Relaxed structures: LiHS

Shear strain was applied to LiHS between [001] and [010]. The strain is the decrease of the right angle between them, in hundredths of a radian. Only the atoms relaxed in the strained cells.

LiHS (Ama2), +2.25% shear strain between [001] and [010], relaxed in PBEsol:
{"group": "Pm", "cell": {"a": 3.824, "b": 6.105, "c": 3.911, "beta": 90.97}, "sites": [["H", "1a", 0.0089, 0, 0.8749], ["H", "1b", 0.8813, 0.5, 0.0102], ["Li", "2c", 0.4962, 0.2514, 0.4973], ["S", "1a", 0.9981, 0, 0.5269], ["S", "1b", 0.5252, 0.5, 0.9995]]}

LiHS (Ama2), +4.5% shear strain between [001] and [010], relaxed in PBEsol:
{"group": "Pm", "cell": {"a": 3.78, "b": 6.105, "c": 3.954, "beta": 90.97}, "sites": [["H", "1a", 0.0084, 0, 0.8718], ["H", "1b", 0.8846, 0.5, 0.0109], ["Li", "2c", 0.4956, 0.2528, 0.4977], ["S", "1a", 0.9973, 0, 0.5277], ["S", "1b", 0.5244, 0.5, 0.0002]]}

LiHS (Ama2), +6.75% shear strain between [001] and [010], relaxed in PBEsol:
{"group": "Pm", "cell": {"a": 3.737, "b": 6.105, "c": 3.998, "beta": 90.97}, "sites": [["H", "1a", 0.0077, 0, 0.8688], ["H", "1b", 0.8881, 0.5, 0.0116], ["Li", "2c", 0.495, 0.2542, 0.498], ["S", "1a", 0.9965, 0, 0.5286], ["S", "1b", 0.5236, 0.5, 0.0009]]}
